Relaxed structures: Al5Si

Films of Al5Si with (10-10) faces were cut to different thicknesses. Each has the bulk's composition, and bare surfaces. The in-plane lattice was held at the bulk's, and all atoms relaxed.

Al5Si (P-62m), relaxed in r2SCAN (our DFT code):
{"group": "P-62m", "cell": {"a": 4.843, "c": 4.606}, "sites": [["Al", "2c", "1/3", "2/3", 0], ["Al", "3g", 0, 0.3306, 0.5], ["Si", "1a", 0, 0, 0]]}

Al5Si (P-62m), relaxed in PBEsol (our DFT code):
{"group": "P-62m", "cell": {"a": 4.87, "c": 4.633}, "sites": [["Al", "2c", "1/3", "2/3", 0], ["Al", "3g", 0, 0.3307, 0.5], ["Si", "1a", 0, 0, 0]]}

Al5Si (P-62m), relaxed in LDA (GPAW):
{"group": "P-62m", "cell": {"a": 4.837, "c": 4.61}, "sites": [["Al", "2c", "1/3", "2/3", 0], ["Al", "3g", 0, 0.3308, 0.5], ["Si", "1a", 0, 0, 0]]}

The (10-10) surface of Al5Si (P-62m), 4.2 Å film, relaxed in r2SCAN (our DFT code):
6
Lattice="4.8431 0 0 0 4.6059 0 0 0 15.8116" pbc="T T F"
Al 4.696 0 6.537
Al 3.376 2.303 6.515
Si 2.293 0 7.906
Al 0.934 2.303 7.906
Al 4.696 0 9.275
Al 3.376 2.303 9.297

The (10-10) surface of Al5Si (P-62m), 4.2 Å film, relaxed in PBEsol (our DFT code):
6
Lattice="4.8699 0 0 0 4.6327 0 0 0 15.8116" pbc="T T F"
Al 4.732 0 6.53
Al 3.384 2.316 6.509
Si 2.314 0 7.906
Al 0.933 2.316 7.906
Al 4.732 0 9.282
Al 3.384 2.316 9.303

The (10-10) surface of Al5Si (P-62m), 4.2 Å film, relaxed in LDA (GPAW):
6
Lattice="4.8371 0 0 0 4.6092 0 0 0 15.8116" pbc="T T F"
Al 4.696 0 6.535
Al 3.367 2.305 6.514
Si 2.292 0 7.906
Al 0.932 2.305 7.906
Al 4.696 0 9.277
Al 3.367 2.305 9.298

The (10-10) surface of Al5Si (P-62m), 8.4 Å film, relaxed in r2SCAN (our DFT code):
12
Lattice="4.8431 0 0 0 4.6059 0 0 0 20.0291" pbc="T T F"
Al 3.301 2.303 6.549
Al 4.73 0 6.609
Si 2.311 0 7.798
Al 0.865 2.303 7.883
Al 3.292 2.303 9.314
Al 0.031 0 9.401
Al 2.452 0 10.629
Al 0.871 2.303 10.715
Al 3.286 2.303 12.146
Si 4.732 0 12.232
Al 2.308 0 13.42
Al 0.879 2.303 13.481

The (10-10) surface of Al5Si (P-62m), 8.4 Å film, relaxed in PBEsol (our DFT code):
12
Lattice="4.8699 0 0 0 4.6327 0 0 0 20.0291" pbc="T T F"
Al 3.311 2.316 6.541
Al 4.772 0 6.599
Si 2.329 0 7.796
Al 0.869 2.316 7.874
Al 3.303 2.316 9.314
Al 0.026 0 9.401
Al 2.461 0 10.628
Al 0.868 2.316 10.715
Si 4.764 0 12.233
Al 3.304 2.316 12.155
Al 2.337 0 13.43
Al 0.876 2.316 13.488

The (10-10) surface of Al5Si (P-62m), 8.4 Å film, relaxed in LDA (GPAW):
12
Lattice="4.8371 0 0 0 4.6092 0 0 0 20.0291" pbc="T T F"
Al 4.73 0 6.628
Al 3.297 2.305 6.577
Si 2.292 0 7.766
Al 0.865 2.305 7.885
Al 3.294 2.305 9.322
Al 0.033 0 9.417
Al 2.452 0 10.612
Al 0.876 2.305 10.707
Al 3.284 2.305 12.144
Si 4.71 0 12.263
Al 2.312 0 13.401
Al 0.878 2.305 13.452

The (10-10) surface of Al5Si (P-62m), 12.7 Å film, relaxed in r2SCAN (our DFT code):
18
Lattice="4.8431 0 0 0 4.6059 0 0 0 24.2466" pbc="T T F"
Al 3.313 2.303 6.548
Al 4.747 0 6.61
Al 0.879 2.303 7.85
Si 2.391 0 7.941
Al 3.258 2.303 9.316
Al 4.84 0 9.38
Al 2.415 0 10.701
Al 0.805 2.303 10.729
Si 4.765 0 12.123
Al 3.211 2.303 12.123
Al 2.415 0 13.546
Al 0.805 2.303 13.518
Al 4.84 0 14.867
Al 3.258 2.303 14.93
Si 2.391 0 16.306
Al 0.879 2.303 16.397
Al 4.747 0 17.636
Al 3.313 2.303 17.699

The (10-10) surface of Al5Si (P-62m), 12.7 Å film, relaxed in PBEsol (our DFT code):
18
Lattice="4.8699 0 0 0 4.6327 0 0 0 24.2466" pbc="T T F"
Al 3.323 2.316 6.517
Al 4.784 0 6.592
Al 0.885 2.316 7.82
Si 2.406 0 7.934
Al 3.277 2.316 9.302
Al 0 0 9.373
Al 2.426 0 10.695
Al 0.81 2.316 10.722
Si 4.784 0 12.123
Al 3.224 2.316 12.123
Al 0.81 2.316 13.524
Al 2.426 0 13.552
Al 0 0 14.874
Al 3.277 2.316 14.945
Si 2.406 0 16.312
Al 0.885 2.316 16.426
Al 4.784 0 17.654
Al 3.323 2.316 17.729

The (10-10) surface of Al5Si (P-62m), 12.7 Å film, relaxed in LDA (GPAW):
18
Lattice="4.8371 0 0 0 4.6092 0 0 0 24.2466" pbc="T T F"
Al 4.744 0 6.632
Al 3.3 2.305 6.554
Al 0.879 2.305 7.845
Si 2.387 0 7.963
Al 3.256 2.305 9.323
Al 0.002 0 9.391
Al 2.411 0 10.707
Al 0.807 2.305 10.728
Si 4.758 0 12.123
Al 3.205 2.305 12.123
Al 2.411 0 13.54
Al 0.807 2.305 13.519
Al 0.002 0 14.855
Al 3.256 2.305 14.923
Si 2.387 0 16.283
Al 0.879 2.305 16.402
Al 4.744 0 17.614
Al 3.3 2.305 17.693

The (10-10) surface of Al5Si (P-62m), 16.9 Å film, relaxed in r2SCAN (our DFT code):
24
Lattice="4.8431 0 0 0 4.6059 0 0 0 28.464" pbc="T T F"
Al 3.311 2.303 6.621
Al 4.743 0 6.652
Si 2.376 0 7.94
Al 0.88 2.303 7.916
Al 4.842 0 9.401
Al 3.255 2.303 9.37
Al 2.431 0 10.722
Al 0.804 2.303 10.75
Al 3.226 2.303 12.143
Si 0.001 0 12.177
Al 2.403 0 13.521
Al 0.787 2.303 13.524
Al 4.825 0 14.943
Al 3.209 2.303 14.94
Si 2.422 0 16.287
Al 0.805 2.303 16.321
Al 0.009 0 17.742
Al 3.225 2.303 17.714
Al 2.42 0 19.063
Al 0.833 2.303 19.094
Si 4.798 0 20.524
Al 3.301 2.303 20.548
Al 2.321 0 21.812
Al 0.89 2.303 21.843

The (10-10) surface of Al5Si (P-62m), 16.9 Å film, relaxed in PBEsol (our DFT code):
24
Lattice="4.8699 0 0 0 4.6327 0 0 0 28.464" pbc="T T F"
Al 4.776 0 6.638
Al 3.316 2.316 6.59
Si 2.389 0 7.926
Al 0.882 2.316 7.884
Al 3.276 2.316 9.349
Al 0 0 9.392
Al 2.442 0 10.71
Al 0.808 2.316 10.733
Al 3.246 2.316 12.132
Si 0 0 12.182
Al 2.42 0 13.517
Al 0.796 2.316 13.525
Al 4.855 0 14.947
Al 3.231 2.316 14.939
Si 2.435 0 16.282
Al 0.811 2.316 16.332
Al 3.243 2.316 17.731
Al 0.007 0 17.754
Al 2.435 0 19.072
Al 0.841 2.316 19.115
Si 4.824 0 20.538
Al 3.317 2.316 20.58
Al 2.341 0 21.826
Al 0.881 2.316 21.874

The (10-10) surface of Al5Si (P-62m), 16.9 Å film, relaxed in LDA (GPAW):
24
Lattice="4.8371 0 0 0 4.6092 0 0 0 28.464" pbc="T T F"
Al 3.297 2.305 6.649
Al 4.74 0 6.699
Al 0.877 2.305 7.93
Si 2.363 0 7.959
Al 0.002 0 9.436
Al 3.26 2.305 9.387
Al 2.426 0 10.732
Al 0.807 2.305 10.761
Al 3.224 2.305 12.147
Si 4.832 0 12.207
Al 2.404 0 13.518
Al 0.791 2.305 13.529
Al 4.822 0 14.946
Al 3.209 2.305 14.935
Si 2.414 0 16.257
Al 0.806 2.305 16.317
Al 0.007 0 17.732
Al 3.226 2.305 17.703
Al 2.421 0 19.028
Al 0.842 2.305 19.077
Si 4.781 0 20.505
Al 3.295 2.305 20.534
Al 2.321 0 21.765
Al 0.879 2.305 21.815
